Monoclinic ScVBi2O6 from first principles

The starting structure is that of ScBiO3 (Cc), with the Sc on one of its sites replaced by V.

Method
VASP relaxed the atoms and the lattice in PBE+U, with PBE PAW potentials (O, Sc_sv, V_pv, Bi), a 520 eV cutoff, Gaussian smearing of 0.05 eV, U = 3.25 eV on V d and 5×5×3 k-points along the computed cell's own vectors. r2SCAN was run once at that geometry, with no U, from the same starting spins. The spins are collinear and spin–orbit coupling is left out, so no moment has an orbital part. An atom's moment is the part within a sphere round it, so the atoms' moments needn't add up to the cell's. In a test, such moments on V to Ni lay typically 0.2 to 0.4 μB from measured ordered moments. In a test, a search of spin orders like the one below ended with antiparallel spins for three in four known antiferromagnets, and with parallel ones for seven in eight ferromagnets.

Computing times, on virtual CPUs of a shared Intel Xeon server
Method | k-points | Work | Runs | Total CPU time
PBE+U (VASP) | 5×5×3 | 1 cell of 20 atoms, relaxed | 5 | 2.7 h
r2SCAN (VASP) | 5×5×3 | 1 cell of 20 atoms, fixed geometry | 1 | 55 min
A total includes any relaxation, mostly from another method's geometry, and further runs for band edges, spin states, other properties or references, whose cells and meshes can differ.

The PBE+U formation energy is against the pure elements, each relaxed by the same method but with no U on V. It includes the fitted corrections of Wang et al. (2021) that the Materials Project uses: −0.687 eV for each O and −1.700 eV for each V. In a test on known compounds, such values lay typically 0.05 eV per atom from measured enthalpies, and over 0.18 in one case of ten. It doesn't show whether the crystal is stable against other compounds.

Structure
The crystal is monoclinic, C2/c (No. 15), with a = 9.835 Å, b = 5.769 Å, c = 10.117 Å, β = 109.6°. These and the sites are of the conventional cell, and the computed one has 20 atoms.

Element | Site | Position | Spin moment in PBE+U (μB) | Spin moment in r2SCAN (μB)
O | 8f | 0.1551, 0.4605, 0.3662 | −0.01 | −0.01
O | 8f | 0.3552, 0.4737, 0.1648 | −0.01 | −0.01
O | 8f | 0.0799, 0.1900, 0.0830 | 0.00 | 0.00
Sc | 4c | 1/4, 1/4, 0 | 0.01 | 0.02
V | 4e | 0, 0.2380, 1/4 | 1.88 | 1.82
Bi | 8f | 0.1342, 0.1925, 0.6321 | 0.01 | 0.02

Results
Property | Method and value
Net spin moment of the 20-atom cell | PBE+U gives 4.00 μB, r2SCAN gives 4.00 μB
Formation energy | PBE+U gives −2.422 eV/atom
Volume | PBE+U gives 13.52 Å³ per atom

In PBE+U the state given has parallel spins, and a gap at the computed k-points. Its spins started with sizes of 3 μB on V. The crystal was first relaxed from a start with parallel spins, and one other pattern of signs was then tried at that geometry. The first state is the one given. The other had antiparallel spins that cancel, and lay within 1 meV per atom of V of it, above or below. So small a difference leaves the true order open. The relaxation kept the symmetry of the atoms and their starting spins. Any distortions of under 0.02 Å were then averaged out. The crystal started in the space group Cc and ended in C2/c.